Relaxed structures: TiTa4W5

Films of TiTa4W5 were cut with (110) or (101) faces. Each has the bulk's composition, and bare surfaces. Indices refer to the conventional cell of the ordered crystal (P4/mmm). On the cubic axes of the simpler crystal in which Ti and Ta aren't told apart, (110) is of the type {110} and (101) is of the type {510}. The in-plane lattice was held at the bulk's, and all atoms relaxed.

The (110) surface of TiTa4W5 (P4/mmm), 9.0 Å film, relaxed in r2SCAN:
40
Lattice="16.0381 0 0 0 4.5513 0 0 0 19.7829" pbc="T T F"
W 4.809 0 6.528
W 8.019 0 6.522
W 11.229 0 6.528
Ta 3.2 2.276 6.537
Ta 6.415 2.276 6.504
Ta 9.623 2.276 6.504
Ta 12.838 2.276 6.537
W 1.605 0 6.575
W 14.434 0 6.575
Ti 0 2.276 6.625
Ta 6.415 0 8.744
Ta 9.623 0 8.744
W 4.81 2.276 8.738
W 8.019 2.276 8.737
W 11.228 2.276 8.738
Ti 0 0 8.787
Ta 3.189 0 8.757
Ta 12.849 0 8.757
W 1.59 2.276 8.753
W 14.448 2.276 8.753
W 1.59 0 11.03
W 4.81 0 11.045
W 8.019 0 11.046
W 11.228 0 11.045
W 14.448 0 11.03
Ti 0 2.276 10.996
Ta 3.189 2.276 11.026
Ta 6.415 2.276 11.039
Ta 9.623 2.276 11.039
Ta 12.849 2.276 11.026
Ti 0 0 13.158
Ta 3.2 0 13.246
Ta 12.838 0 13.246
W 1.605 2.276 13.208
W 14.434 2.276 13.208
Ta 6.415 0 13.279
Ta 9.623 0 13.279
W 4.809 2.276 13.255
W 8.019 2.276 13.261
W 11.229 2.276 13.255

The (110) surface of TiTa4W5 (P4/mmm), 9.0 Å film, relaxed in PBEsol:
40
Lattice="15.953 0 0 0 4.522 0 0 0 19.7829" pbc="T T F"
W 7.976 0 6.545
Ta 3.18 2.261 6.55
Ta 6.381 2.261 6.517
Ta 9.572 2.261 6.517
Ta 12.773 2.261 6.55
W 1.59 0 6.608
W 4.782 0 6.552
W 11.171 0 6.552
W 14.363 0 6.608
Ti 0 2.261 6.638
Ta 6.381 0 8.75
Ta 9.572 0 8.75
W 4.783 2.261 8.744
W 7.976 2.261 8.743
W 11.17 2.261 8.744
Ti 0 0 8.788
Ta 3.172 0 8.764
Ta 12.781 0 8.764
W 1.575 2.261 8.76
W 14.378 2.261 8.76
W 1.575 0 11.023
W 4.783 0 11.038
W 7.976 0 11.04
W 11.17 0 11.038
W 14.378 0 11.023
Ti 0 2.261 10.994
Ta 3.172 2.261 11.019
Ta 6.381 2.261 11.033
Ta 9.572 2.261 11.033
Ta 12.781 2.261 11.019
Ti 0 0 13.145
Ta 3.18 0 13.233
Ta 12.773 0 13.233
W 1.59 2.261 13.175
W 4.782 2.261 13.231
W 7.976 2.261 13.238
W 11.171 2.261 13.231
W 14.363 2.261 13.175
Ta 6.381 0 13.266
Ta 9.572 0 13.266

The (101) surface of TiTa4W5 (P4/mmm), 9.4 Å film, relaxed in r2SCAN:
30
Lattice="16.3578 0 0 0 3.2183 0 0 0 21.7944" pbc="T T F"
Ta 9.326 0 6.615
W 1.764 1.609 6.673
W 4.236 1.609 7.133
Ta 12.669 0 7.276
Ti 15.905 0 7.722
W 7.53 1.609 7.685
W 10.686 1.609 8.31
Ta 2.534 0 8.571
Ta 5.659 0 8.94
W 13.915 1.609 8.923
Ta 8.793 0 9.617
W 0.602 1.609 9.627
Ta 11.991 0 10.204
W 3.82 1.609 10.331
Ti 15.095 0 10.897
W 6.916 1.609 10.897
W 10.011 1.609 11.463
Ta 1.841 0 11.591
Ta 5.038 0 12.177
W 13.23 1.609 12.168
Ta 8.172 0 12.854
W 16.274 1.609 12.871
Ta 11.297 0 13.223
W 3.145 1.609 13.484
Ti 14.284 0 14.072
W 6.301 1.609 14.11
Ta 1.163 0 14.518
W 9.595 1.609 14.662
W 12.068 1.609 15.122
Ta 4.505 0 15.179

The (101) surface of TiTa4W5 (P4/mmm), 9.4 Å film, relaxed in PBEsol:
30
Lattice="16.2703 0 0 0 3.1976 0 0 0 21.7944" pbc="T T F"
Ta 9.283 0 6.629
W 1.729 1.599 6.706
W 4.217 1.599 7.158
Ta 12.607 0 7.288
Ti 15.813 0 7.729
W 7.49 1.599 7.701
W 10.632 1.599 8.328
Ta 2.517 0 8.59
W 13.849 1.599 8.942
Ta 5.632 0 8.955
Ta 8.748 0 9.615
W 0.588 1.599 9.631
Ta 11.931 0 10.202
W 3.798 1.599 10.334
Ti 15.014 0 10.897
W 6.879 1.599 10.897
W 9.959 1.599 11.461
Ta 1.827 0 11.592
Ta 5.009 0 12.18
W 13.17 1.599 12.163
Ta 8.125 0 12.839
W 16.179 1.599 12.852
Ta 11.241 0 13.204
W 3.125 1.599 13.467
Ti 14.214 0 14.066
W 6.267 1.599 14.094
Ta 1.15 0 14.506
W 9.54 1.599 14.636
W 12.029 1.599 15.088
Ta 4.474 0 15.166
